Ta2ReS3Se3 (Cm)

Ta2ReS3Se3 was modelled from Mo2ReS3Se3 (Cm; itself made from MoS2 by substitution) by replacing Mo by Ta.

The geometry is from r2SCAN+D3(BJ) (our DFT code, 500 eV cutoff) under symmetry constraints. Values from rVV10 (our DFT code) follow a separate relaxation.

Computing times, on virtual CPUs of a shared AMD EPYC server
Method | k-points | One run
r2SCAN+D3(BJ) (our DFT code) | 10×10×10 | 4.2 min on 2 CPUs
r2SCAN+D3(BJ) (VASP) | 10×10×10 | not given
rVV10 (our DFT code) | 10×10×10 | 2.9 min on 2 CPUs
One run is the wall time to compute the 9-atom cell from scratch, at fixed geometry with those k-points, plus any analysis of its bands, orbitals and charges, which differs between methods.

The formation energy's elemental references include the S8 molecule. The density of states is a broadened average over interpolated bands, and can be 20% or more from the value at the Fermi level itself.

data_Ta2ReS3Se3
_symmetry_space_group_name_H-M 'Cm'
_symmetry_Int_Tables_number 8
_cell_length_a 12.756
_cell_length_b 3.316
_cell_length_c 9.965
_cell_angle_alpha 90
_cell_angle_beta 121.28
_cell_angle_gamma 90
loop_
_atom_site_label
_atom_site_fract_x
_atom_site_fract_y
_atom_site_fract_z
S1 0.8916 0 0.5316
S2 0.6698 0 0.5817
S3 0.5509 0 0.8689
Se1 0.2276 0 0.1881
Se2 0.9928 0 0.2473
Se3 0.3278 0 0.9174
Ta1 0.6693 0 0.3342
Ta2 0.3345 0 0.6649
Re1 0.9997 0 0

Property | r2SCAN+D3(BJ) | rVV10
Formation energy (eV/atom) | −0.975 | −0.822
Volume per atom (Å³) | 20.01 | 20.75
Density of states at E_F (states/eV per atom) | 0.34 | 0.39

It has no band gap in r2SCAN+D3(BJ), and the states at the Fermi level are mainly Ta d.